Relaxed structures: SrZnF4

In SrZnF4, one Sr atom in 4 was replaced by K, Ba or Lu. All runs used one cell of 24 atoms, in which the atoms and the lattice relaxed.

SrZnF4 (C2/c), relaxed in PBEsol (VASP):
{"group": "C2/c", "cell": {"a": 7.692, "b": 11.625, "c": 5.439, "beta": 134.99}, "sites": [["F", "8f", 0.1648, 0.2895, 0.1598], ["F", "8f", 0.245, 0.0394, 0.33], ["Sr", "4e", 0, 0.125, 0.75], ["Zn", "4e", 0, 0.3751, 0.25]]}

SrZnF4 (C2/c), relaxed in vdW-DF3-opt2 (Quantum ESPRESSO):
{"group": "C2/c", "cell": {"a": 7.72, "b": 11.662, "c": 5.458, "beta": 134.98}, "sites": [["F", "8f", 0.1647, 0.2104, 0.159], ["F", "8f", 0.2443, 0.4604, 0.3295], ["Sr", "4e", 0, 0.375, 0.75], ["Zn", "4e", 0, 0.1249, 0.25]]}

K substituting for Sr in SrZnF4 (C2/c), 1 in 4, spin-polarized, relaxed in PBEsol (VASP):
24
Lattice="2.7407 2.759 -5.7724 2.7407 2.759 5.7724 5.5082 -5.5446 0" pbc="T T T"
F 6.845 -1.97 -3.896
F 4.059 1.841 -3.842
Zn 5.501 -2.779 -2.825
F 6.394 -4.231 -1.949
F 4.609 -1.327 -1.949
F 6.351 1.445 -1.835
F 4.625 4.06 -1.835
F 3.646 1.28 -0.962
F 7.248 -1.525 -0.891
Sr 5.532 -0.011 0.001
Sr 10.953 -0.029 0.001
Zn 2.782 2.702 -0.024
F 6.984 -3.841 0.922
F 4.019 -1.717 0.922
F 6.804 1.904 0.931
F 4.172 3.6 0.931
F 6.898 -0.829 1.876
F 4.177 0.905 1.931
Zn 2.747 -0.007 2.841
K 5.501 -2.779 2.876
Sr 5.488 2.752 2.878
F 4.589 1.466 4.811
F 6.496 -1.274 4.882
Zn 5.454 0.043 5.748

Ba substituting for Sr in SrZnF4 (C2/c), 1 in 4, relaxed in PBEsol (VASP) (doubtful):
24
Lattice="2.7301 2.7435 -5.9038 2.7301 2.7435 5.9038 5.4837 -5.5104 0" pbc="T T T"
Sr 2.755 2.718 -5.9
F 6.85 -1.953 -4.004
F 4.053 1.858 -3.926
Zn 5.478 -2.761 -2.911
F 6.329 -4.226 -1.996
F 4.626 -1.296 -1.996
F 6.342 1.412 -1.86
F 4.59 4.064 -1.86
F 3.605 1.304 -1.015
F 7.246 -1.429 -0.946
Sr 5.447 0.014 0.004
Zn 2.777 2.731 -0.021
Zn 8.156 2.744 -0.021
F 6.897 -3.733 0.965
F 4.059 -1.789 0.965
F 6.763 1.882 0.981
F 4.169 3.593 0.981
F 6.836 -0.826 1.9
F 4.149 0.874 1.978
Ba 5.478 -2.761 2.947
Zn 2.736 -0.006 2.944
Sr 5.466 2.738 2.944
F 4.597 1.428 4.888
F 6.439 -1.35 4.958

Ba substituting for Sr in SrZnF4 (C2/c), 1 in 4, relaxed in vdW-DF3-opt2 (Quantum ESPRESSO):
24
Lattice="2.741 2.7557 -5.9329 2.741 2.7557 5.9329 5.5061 -5.5355 0" pbc="T T T"
Sr 2.77 2.725 -5.929
F 6.875 -1.975 -4.032
F 4.06 1.87 -3.938
Zn 5.5 -2.774 -2.921
F 6.344 -4.26 -2.016
F 4.656 -1.288 -2.016
F 6.361 1.426 -1.858
F 4.615 4.073 -1.858
F 3.612 1.302 -1.018
F 7.267 -1.44 -0.941
Sr 5.465 0.019 0.004
Zn 2.793 2.745 -0.022
Zn 8.183 2.754 -0.022
F 6.932 -3.76 0.962
F 4.069 -1.788 0.962
F 6.782 1.897 0.984
F 4.194 3.602 0.984
F 6.866 -0.817 1.901
F 4.175 0.873 1.995
Ba 5.5 -2.774 2.96
Zn 2.747 -0.006 2.954
Sr 5.488 2.75 2.96
F 4.623 1.441 4.915
F 6.474 -1.352 4.992

Lu substituting for Sr in SrZnF4 (C2/c), 1 in 4, spin-polarized, relaxed in PBEsol (VASP):
24
Lattice="2.5464 2.6528 -5.6996 2.5464 2.6528 5.6996 5.5048 -5.7154 0" pbc="T T T"
F 3.93 1.775 -3.88
F 6.876 -2.067 -3.666
Zn 5.196 2.55 -2.561
Zn 5.402 -2.96 -2.518
F 6.26 0.861 -2.089
F 4.131 4.24 -2.089
F 4.017 -1.532 -1.544
F 1.282 1.327 -1.544
F 7.192 -1.463 -1.05
F 3.905 1.515 -1.141
Zn 7.959 -3.135 -0.265
Sr 10.533 -0.417 0.056
Sr 5.364 -0.198 0.056
F 6.637 1.655 0.935
F 3.754 3.445 0.935
F 6.58 -3.713 1.026
F 4.223 -2.207 1.026
F 3.915 0.673 1.819
F 6.474 -1.201 2.034
Sr 5.196 2.55 2.72
Lu 5.402 -2.96 2.795
F 6.158 -1.804 4.65
F 3.94 0.933 4.559
Zn 5.391 -0.133 5.435

Lu substituting for Sr in SrZnF4 (C2/c), 1 in 4, spin-polarized, relaxed in r2SCAN (GPAW):
24
Lattice="2.5672 2.6382 -5.7085 2.5672 2.6382 5.7085 5.5639 -5.6974 0" pbc="T T T"
F 3.98 1.779 -3.909
F 6.966 -2.096 -3.659
Zn 5.242 2.533 -2.577
Zn 5.457 -2.954 -2.54
F 6.288 0.807 -2.139
F 4.196 4.259 -2.139
F 3.917 -1.461 -1.472
F 1.432 1.25 -1.472
F 4.011 1.583 -1.126
F 7.333 -1.477 -1.039
Zn 2.496 2.543 -0.252
Sr 10.616 -0.405 0.027
Sr 5.431 -0.227 0.027
F 6.643 -3.667 1.015
F 4.27 -2.241 1.015
F 6.739 1.614 0.955
F 3.744 3.452 0.955
F 3.936 0.649 1.799
F 6.515 -1.173 2.05
Sr 5.242 2.533 2.687
Lu 5.457 -2.954 2.797
F 3.906 0.845 4.583
F 6.147 -1.793 4.669
Zn 5.42 -0.115 5.456
